Crystal record: MgCd7Si4 (P-43m)

This crystal was derived from Mg2Si (Fm-3m) by replacing 87.5% of the Mg by Cd in an ordered pattern.

VASP relaxed the cell in r2SCAN, with PBE PAW potentials (Mg, Si, Cd), a 450 eV cutoff, Gaussian smearing of 0.1 eV. A copy was also relaxed with PBEsol (VASP), the machine-learned potential PET-OMAD-S and MS-PBEl (VASP).

Computing times, on virtual CPUs of a shared Intel Xeon server
Method | k-points | One run
r2SCAN (VASP) | 5×5×5 | 3 min on 1 CPU
PBEsol (VASP) | 5×5×5 | 79 s on 1 CPU
MS-PBEl (VASP) | 5×5×5 | 2.4 min on 1 CPU
SCAN (VASP) | 5×5×5 | 2.7 min on 2 CPUs
HSE06 (VASP) | 6×6×6 | 21 min on 16 CPUs
HSEsol (VASP) | 3×3×3 | 5 min on 6 CPUs
PET-OMAD-S | n/a | under 1 s on 1 CPU
One run is the wall time to compute the 12-atom cell from scratch, at fixed geometry with those k-points, plus any analysis of its bands, orbitals and charges, which differs between methods. HSE06 (VASP) takes its exact exchange from every second k-point along each axis.

Optical values are for the mean permittivity over polarisations, from direct transitions, broadened by 0.1 eV or more, and lack excitons, local fields and phonons. They have a k-mesh of their own (8×8×8), which can leave them a few per cent off. Free electrons have Gaussian fillings of 0.2 eV here, and an assumed damping of 0.1 eV. In tests on known metals, the reflectance of orange or red light was typically 5 points off, but up to 30 in coloured ones such as copper and gold. In tests on known crystals, the index and extinction at 193 nm were typically 0.1 off, and at times 0.6. MS-PBEl is a meta-GGA “made simple”, meant for molecules on metals. The density of states is a broadened average over interpolated bands, and can be 20% or more from the value at the Fermi level itself.

Property | r2SCAN | PBEsol | PET-OMAD-S | MS-PBEl
Formation energy (eV/atom) | 0.156 | 0.154 | 0.143 | 0.221
Volume per atom (Å³) | 21.84 | 21.34 | 21.36 | 21.93
Reflectance at 589 nm (%) | 56.4 | 60.3 | n/a | 57.5
Refractive index at 589 nm | 4.33 | 4.58 | n/a | 4.30
Extinction coefficient at 193 nm | 1.99 | 1.95 | n/a | 1.98
Bulk modulus (GPa) | n/a | n/a | 63 | n/a
Density of states within 0.4 eV of E_F (states/eV per atom) | 0.17 | 0.22 | n/a | 0.20

It has no band gap in r2SCAN, and the states at the Fermi level are mainly Cd s and Si p. It has none in HSE06 either.

At 0 K, PET-OMAD-S finds no imaginary vibration at the zone centre. In r2SCAN it is unstable against its elements.

{"space_group": "P-43m (No. 215)", "abc_angstrom": [6.399, 6.399, 6.399], "angles": [90, 90, 90], "sites": [["Cd", "3c", 0, 0.5, 0.5], ["Cd", "1a", 0, 0, 0], ["Cd", "3d", 0, 0, 0.5], ["Mg", "1b", 0.5, 0.5, 0.5], ["Si", "4e", 0.2524, 0.2524, 0.7476]]}